AgAlPbSe4 (I-4)

This crystal was modelled from AgAlSnSe4 (I-4) by replacing Sn by Pb.

How was it computed?
The geometry is from HSE06 (VASP, 450 eV cutoff) under symmetry constraints. Values from r2SCAN (VASP) and the machine-learned potential PET-OMAD-S follow a separate relaxation.

Computing times, on virtual CPUs of a shared AMD EPYC server
Method | k-points | One run
HSE06 (VASP) | 3×3×3 | 5.7 min on 6 CPUs
r2SCAN (VASP) | 6×6×6 | 3.1 min on 1 CPU
SCAN+rVV10 (VASP) | 6×6×6 | 4.5 min on 1 CPU
SCAN (VASP) | 6×6×6 | 4.9 min on 1 CPU
HSE03 (VASP) | 3×3×3 | 3.9 min on 4 CPUs
PET-OMAD-S | n/a | under 1 s on 1 CPU
One run is the wall time to compute the 7-atom cell from scratch, at fixed geometry with those k-points, plus any analysis of its bands, orbitals and charges, which differs between methods. Semilocal runs correct the energies, forces and stresses of HSE06 (VASP) for a coarse k-mesh, and a single run's time leaves them out.

Spin-orbit coupling is left out of the properties listed below, though the crystal holds Pb. The HSE06 k-mesh is coarse, which can put its gap about 0.05 eV off.

What does the calculation predict?
Band gap (eV): HSE06 gives 1.34, r2SCAN gives 0.68
Formation energy (eV/atom): HSE06 gives −0.491, r2SCAN gives −0.497, PET-OMAD-S gives −0.350
Volume per atom (Å³): HSE06 gives 28.55, r2SCAN gives 28.35, PET-OMAD-S gives 26.94
Bulk modulus (GPa): PET-OMAD-S gives 27
Harmonic-mean electron mass (m_e): HSE06 gives 0.191, r2SCAN gives 0.147
Harmonic-mean hole mass (m_e): HSE06 gives 0.33, r2SCAN gives 0.27

In HSE06 the gap is direct; the valence edge is mainly Se p. PBEsol in the program VASP disagrees on the band gap, giving 0.28 eV.

What is known of its stability?
At 0 K, PET-OMAD-S finds no imaginary vibration in a supercell of 56 atoms.

Where are the atoms?
data_AgAlPbSe4
_symmetry_space_group_name_H-M 'I-4'
_symmetry_Int_Tables_number 82
_cell_length_a 6.06
_cell_length_b 6.06
_cell_length_c 10.885
_cell_angle_alpha 90
_cell_angle_beta 90
_cell_angle_gamma 90
loop_
_atom_site_label
_atom_site_fract_x
_atom_site_fract_y
_atom_site_fract_z
Al1 0.5 0 0.25
Se1 0.2564 0.2476 0.1444
Ag1 0 0 0
Pb1 0 0 0.5

Al has 4 Se at 2.40 Å; Ag has 4 Se at 2.67 Å; Pb has 4 Se at 2.64 Å.